Hexagonal LuPdGe from first principles

This crystal was derived from LuAuGe (P63mc) by replacing Au by Pd.

How was it computed?
PBEsol: plane-wave DFT, gave the structure
MACE-MPA-0: machine-learned potential, relaxed for itself

Computing times, on virtual CPUs of a shared Intel Xeon (Granite Rapids) server
Method | k-points | One run
PBEsol | 10×10×5 | 1.8 min on 1 CPU
r2SCAN | 10×10×5 | 71 s on 1 CPU
MACE-MPA-0 | n/a | under 1 s on 1 CPU
One run is the wall time to compute the 6-atom cell from scratch, at fixed geometry with those k-points, plus any analysis of its bands, orbitals and charges, which differs between methods.

A machine-learned potential finds that this structure, once disturbed, distorts and gains at least 30 meV per atom. PBEsol: This metal's phonons change too much with the k-mesh or smearing to give. The plasma energy is the unscreened one, from the bands' slopes on the Fermi surface, which was sampled on a fine grid of its own, and not on the k-mesh. It is not the plasmon's energy, which is shifted by transitions between bands. Among metals that have been measured, Drude fits to optical data mostly come within 10% of such values for simple and noble metals. They are up to about 40% lower for transition metals and their compounds, and lower still for strongly correlated ones. The mean over directions is a root mean square. The product ρλ of resistivity and mean free path follows from the Fermi surface alone, which was sampled on a fine grid of its own, and not on the k-mesh. It assumes one mean free path λ for all electrons, and gives neither ρ nor λ by itself. The smaller it is, the less resistivity a thin film's or wire's surfaces add. As a guide to real films it is rough: among metals that have been measured, fits to resistivity against thickness match it for some, and are larger for most, at times tenfold. The mean over directions is a harmonic one, and can be far from the value in any one direction: here the values in the basal plane and along c differ by a factor of up to 2.1.

Where are the atoms?
The crystal is hexagonal (P63mc). Its primitive cell in POSCAR format:
LuPdGe
1.0
4.333 0 0
-2.1665 3.7525 0
0 0 6.7513
Ge Lu Pd
2 2 2
Direct
0.6667 0.3333 0.7738
0.3333 0.6667 0.2738
0 0 0.4971
0 0 0.9971
0.3333 0.6667 0.7118
0.6667 0.3333 0.2118

What is known of its stability?
At 0 K, PBEsol finds no imaginary vibration at the zone centre.

What does the calculation predict?
Formation energy (eV/atom): PBEsol gives −0.933, MACE-MPA-0 gives −0.958
Volume per atom (Å³): PBEsol gives 18.30, MACE-MPA-0 gives 19.16
Drude plasma energy (mean over directions), in eV: PBEsol gives 4.72
Resistivity times mean free path, ρλ (mean over directions), in 10⁻¹⁶ Ω m²: PBEsol gives 11.5

It has no band gap in PBEsol, and the states at the Fermi level are mainly Lu d and Pd d.